Relaxed structures: YSc7N8

The amount of O in YSc7N8 was varied, by putting it in place of one N atom (site 3 of 4) in cells of 32 and 16 atoms. In each cell the atoms and the lattice relaxed.

YSc7N8 (C2/m), relaxed in PBEsol (Quantum ESPRESSO):
{"group": "C2/m", "cell": {"a": 20.947, "b": 3.195, "c": 5.536, "beta": 95.04}, "sites": [["N", "4i", 0.0646, 0.5, 0.1798], ["N", "4i", 0.0666, 0, 0.6979], ["N", "4i", 0.1881, 0.5, 0.5605], ["N", "4i", 0.189, 0, 0.0653], ["Sc", "2a", 0, 0, 0], ["Sc", "4i", 0.1267, 0.5, 0.8777], ["Sc", "4i", 0.1276, 0, 0.3738], ["Sc", "4i", 0.2498, 0, 0.7501], ["Y", "2d", 0, 0.5, 0.5]]}

O substituting for N (site 3 of 4) in YSc7N8 (C2/m), 6.25% O, relaxed in PBEsol (Quantum ESPRESSO):
32
Lattice="0 6.386 -0.0002 0.4813 -3.1929 -5.5073 -10.4582 -1.5965 -0.0097" pbc="T T T"
Sc -9.94 -1.566 -5.497
Sc -9.938 1.566 -5.498
N -6.056 -1.594 -5.15
N -6.05 1.594 -5.153
Sc -2.25 -1.596 -4.824
Sc -2.226 1.596 -4.841
N -8.726 -3.194 -4.538
N -8.739 0.001 -4.524
Sc -4.873 -3.197 -4.143
Sc -4.875 0.004 -4.142
N -1.056 -0.002 -3.847
N -1.056 3.195 -3.847
Sc -7.482 -1.598 -3.449
Sc -7.484 1.599 -3.447
N -3.645 -1.597 -3.095
N -3.651 1.597 -3.083
Y 0.242 -1.596 -2.755
Y -10.214 0 -2.758
N -6.312 -0.002 -2.43
N -6.319 3.195 -2.426
Sc -2.513 -0.027 -2.086
Sc -2.514 3.22 -2.085
N -8.936 -1.591 -1.66
N -8.933 1.591 -1.662
Sc -5.124 -1.595 -1.378
Sc -5.11 1.595 -1.383
O -1.269 1.597 -0.992
N -1.263 4.79 -0.995
Sc -7.749 0.002 -0.679
Sc -7.738 3.191 -0.684
N -3.907 0.008 -0.37
N -3.905 3.185 -0.371

O substituting for N (site 3 of 4) in YSc7N8 (C2/m), 12.5% O, relaxed in PBEsol (Quantum ESPRESSO):
16
Lattice="0 3.1926 0 -0.4725 0 5.501 10.4516 -1.5963 0.0258" pbc="T T T"
Sc 0.081 0 0.043
N 3.923 0 0.371
Sc 7.725 0 0.697
N 1.23 1.596 0.987
Sc 5.089 1.596 1.374
N 8.918 1.596 1.68
Sc 2.502 0 2.079
N 6.343 0 2.433
Y -0.231 1.596 2.756
N 3.664 1.596 3.093
Sc 7.433 1.596 3.411
N 1.03 0 3.865
Sc 4.855 0 4.14
O 8.711 0 4.532
Sc 2.247 1.596 4.834
N 6.095 1.596 5.143
